Crystal record: BaHgSe2 (Amm2)

The starting structure is a calculated one from the Open Quantum Materials Database.

r2SCAN: meta-GGA DFT, gave the structure
HSE06: hybrid DFT, at the r2SCAN geometry
PBEsol: plane-wave DFT, relaxed for itself

Computing times, on virtual CPUs of a shared AMD EPYC server
Method | k-points | One run
r2SCAN | 6×3×3 | 58 s on 1 CPU
PBEsol | 6×3×3 | 29 s on 1 CPU
r2SCAN+D3(BJ)+SOC | 6×3×3 | 58 s on 2 CPUs
HSE06 | 3×2×2 | 54 s on 1 CPU
Hartree-Fock | 3×2×2 | 2.2 min on 1 CPU
One run is the wall time to compute the 8-atom cell from scratch, at fixed geometry with those k-points, plus any analysis of its bands, orbitals and charges, which differs between methods.

Spin-orbit coupling is left out of the properties listed below, though the crystal holds Hg.

{"space_group": "Amm2 (No. 38)", "abc_angstrom": [4.4, 11.674, 9.929], "angles": [90, 90, 90], "sites": [["Se", "2a", 0, 0, 0.5436], ["Se", "2b", 0.5, 0, 0.9522], ["Se", "4e", 0.5, 0.2122, 0.2637], ["Ba", "4d", 0, 0.2894, 0.4997], ["Hg", "2b", 0.5, 0, 0.2783], ["Hg", "2b", 0.5, 0, 0.6928]]}

Property | Method and value
Band gap (eV) | r2SCAN gives 1.55, HSE06 gives 1.98, PBEsol gives 1.20
Formation energy (eV/atom) | r2SCAN gives −1.363, PBEsol gives −1.173
Volume per atom (Å³) | r2SCAN gives 31.87, PBEsol gives 30.29
Bulk modulus (GPa) | PBEsol gives 35
Harmonic-mean electron mass (m_e) | r2SCAN gives 0.444, PBEsol gives 0.402
Harmonic-mean hole mass (m_e) | r2SCAN gives 0.77, PBEsol gives 0.69

In r2SCAN the gap is indirect; the valence edge is mainly Se p; the conduction edge is mainly Se p and Hg s. Hartree-Fock typically makes a semiconductor's gap 5.9 eV too wide. Hartree-Fock in a DFT program disagrees on the band gap, giving 7.43 eV.

At 0 K, r2SCAN finds a vibration that is very soft or unstable, though PBEsol finds no imaginary vibration at the zone centre.